Relaxed structures: Pt2Si

In Pt2Si, every Pt atom was replaced by Co, Ni, Ru or Pd. Each began in the structure of Pt2Si, and the atoms and the lattice relaxed within its symmetry.

Co2Si (P-62m), spin-polarized, relaxed in PBEsol (VASP):
{"group": "P-62m", "cell": {"a": 5.747, "c": 3.423}, "sites": [["Co", "3f", 0, 0.2527, 0], ["Co", "3g", 0, 0.5919, 0.5], ["Si", "1b", 0, 0, 0.5], ["Si", "2c", "1/3", "2/3", 0]]}

Co2Si (P-62m), held on the lattice of Pt2Si, spin-polarized, relaxed in PBEsol (VASP):
{"group": "P-62m", "cell": {"a": 6.491, "c": 3.544}, "sites": [["Co", "3f", 0, 0.2597, 0], ["Co", "3g", 0, 0.6112, 0.5], ["Si", "1b", 0, 0, 0.5], ["Si", "2c", "1/3", "2/3", 0]]}
